Relaxed structures: Ge2SiC

One point defect at a time was put into Ge2SiC: Si-on-C antisite; Ge vacancy (4-fold site). The perfect cell has 28 atoms. Its lattice was held, and the atoms relaxed.

Ge2SiC (R3m), relaxed in r2SCAN (VASP):
{"group": "R3m", "cell": {"a": 3.581, "c": 17.738}, "sites": [["C", "3a", 0, 0, 0.7457], ["Ge", "3a", 0, 0, 0.114], ["Ge", "3a", 0, 0, 0.2512], ["Si", "3a", 0, 0, 0.6391]]}

Ge2SiC (R3m), relaxed in PBEsol (GPAW):
{"group": "R3m", "cell": {"a": 3.566, "c": 17.851}, "sites": [["C", "3a", 0, 0, 0.2536], ["Ge", "3a", 0, 0, 0.75], ["Ge", "3a", 0, 0, 0.8867], ["Si", "3a", 0, 0, 0.3597]]}

A neutral Ge vacancy (4-fold site) in Ge2SiC (R3m), 28-atom cell, relaxed in r2SCAN (VASP):
{"group": "R3", "cell": {"a": 9.475, "c": 17.738}, "sites": [["C", "3a", 0, 0, 0.2554], ["C", "9b", 0.0512, 0.2443, 0.9226], ["C", "9b", 0.1467, 0.7102, 0.255], ["Ge", "3a", 0, 0, 0.8717], ["Ge", "9b", 0.0458, 0.2401, 0.5519], ["Ge", "9b", 0.0643, 0.2542, 0.4149], ["Ge", "9b", 0.1422, 0.7156, 0.8885], ["Ge", "9b", 0.1441, 0.73, 0.7497], ["Si", "3a", 0, 0, 0.3618], ["Si", "9b", 0.0611, 0.2454, 0.0277], ["Si", "9b", 0.1811, 0.7009, 0.3602]]}

A neutral Ge vacancy (4-fold site) in Ge2SiC (R3m), 28-atom cell, relaxed in PBEsol (GPAW):
{"group": "R3", "cell": {"a": 9.435, "c": 17.851}, "sites": [["C", "3a", 0, 0, 0.7448], ["C", "9b", 0.0436, 0.8135, 0.4116], ["C", "9b", 0.1412, 0.4239, 0.7449], ["Ge", "3a", 0, 0, 0.129], ["Ge", "9b", 0.0475, 0.8074, 0.7774], ["Ge", "9b", 0.0631, 0.8094, 0.9161], ["Ge", "9b", 0.1393, 0.4267, 0.1145], ["Ge", "9b", 0.1446, 0.4103, 0.2515], ["Si", "3a", 0, 0, 0.6386], ["Si", "9b", 0.0323, 0.8529, 0.3068], ["Si", "9b", 0.149, 0.4211, 0.6399]]}
